Relaxed structures: Si5C3

Hydrostatic pressure was applied to Si5C3. The atoms and the lattice relaxed at each pressure.

Si5C3 (R3m), unstable to distortion according to a learned potential, relaxed in PBE+D3(BJ) (VASP):
{"group": "R3m", "cell": {"a": 2.718, "c": 42.38}, "sites": [["C", "3a", 0, 0, 0.3712], ["C", "3a", 0, 0, 0.5588], ["C", "3a", 0, 0, 0.8818], ["Si", "3a", 0, 0, 0.0569], ["Si", "3a", 0, 0, 0.1134], ["Si", "3a", 0, 0, 0.3273], ["Si", "3a", 0, 0, 0.6061], ["Si", "3a", 0, 0, 0.8346]]}

Si5C3 (R3m), at 1 GPa, relaxed in PBE+D3(BJ) (VASP):
{"group": "R3m", "cell": {"a": 2.712, "c": 42.236}, "sites": [["C", "3a", 0, 0, 0.3712], ["C", "3a", 0, 0, 0.5588], ["C", "3a", 0, 0, 0.8818], ["Si", "3a", 0, 0, 0.0569], ["Si", "3a", 0, 0, 0.1135], ["Si", "3a", 0, 0, 0.3272], ["Si", "3a", 0, 0, 0.6062], ["Si", "3a", 0, 0, 0.8345]]}

Si5C3 (R3m), at 2 GPa, relaxed in PBE+D3(BJ) (VASP):
{"group": "R3m", "cell": {"a": 2.705, "c": 42.12}, "sites": [["C", "3a", 0, 0, 0.1182], ["C", "3a", 0, 0, 0.4412], ["C", "3a", 0, 0, 0.6289], ["Si", "3a", 0, 0, 0.1656], ["Si", "3a", 0, 0, 0.3938], ["Si", "3a", 0, 0, 0.6729], ["Si", "3a", 0, 0, 0.8864], ["Si", "3a", 0, 0, 0.943]]}

Si5C3 (R3m), at 3 GPa, relaxed in PBE+D3(BJ) (VASP):
{"group": "R3m", "cell": {"a": 2.7, "c": 42.005}, "sites": [["C", "3a", 0, 0, 0.3711], ["C", "3a", 0, 0, 0.5588], ["C", "3a", 0, 0, 0.8817], ["Si", "3a", 0, 0, 0.0571], ["Si", "3a", 0, 0, 0.1137], ["Si", "3a", 0, 0, 0.327], ["Si", "3a", 0, 0, 0.6063], ["Si", "3a", 0, 0, 0.8343]]}
